Computed properties of In4GaSb5 (R3m)

The starting structure is that of InSb (F-43m), with 1/5 of the In replaced by Ga in one ordered arrangement.

Structure relaxed by PBE in the program VASP. Relaxed separately: the machine-learned potential PET-OMat-S.

Computing times, on virtual CPUs of a shared server
Method | k-points | One run
PBE (VASP) | 8×8×8 | 3.6 min on 8 CPUs
LAK (VASP) | 8×8×8 | 19 min on 12 CPUs
PET-OMat-S | n/a | under 1 s on 1 CPU
One run is the wall time to compute the 10-atom cell from scratch, at fixed geometry with those k-points, plus any analysis of its bands, orbitals and charges, which differs between methods.

The density of states is a broadened average over interpolated bands, and can be 20% or more from the value at the Fermi level itself. The orbitals' densities at the program's own Fermi level add up to more than the PBE density of states. Two such values in three are over 10% too low, and some by half.

Trigonal, R3m (No. 160, hexagonal axes), with a = 4.636 Å, c = 56.781 Å
Ga 3a (0, 0, 0.4001)
In 3a (0, 0, 0.0018), 3a (0, 0, 0.6006), 3a (0, 0, 0.1993), 3a (0, 0, 0.7980)
Sb 3a (0, 0, 0.9513), 3a (0, 0, 0.5501), 3a (0, 0, 0.1489), 3a (0, 0, 0.7474), 3a (0, 0, 0.3525)

Property | PBE | PET-OMat-S
Formation energy (eV/atom) | −0.119 | −0.107
Volume per atom (Å³) | 35.23 | 35.29
Bulk modulus (GPa) | n/a | 39
Density of states at E_F (states/eV per atom) | 0.03 | n/a

It has no band gap in PBE, and the states at the Fermi level are mainly Sb p.

At 0 K, PET-OMat-S finds no imaginary vibration in a supercell of 40 atoms.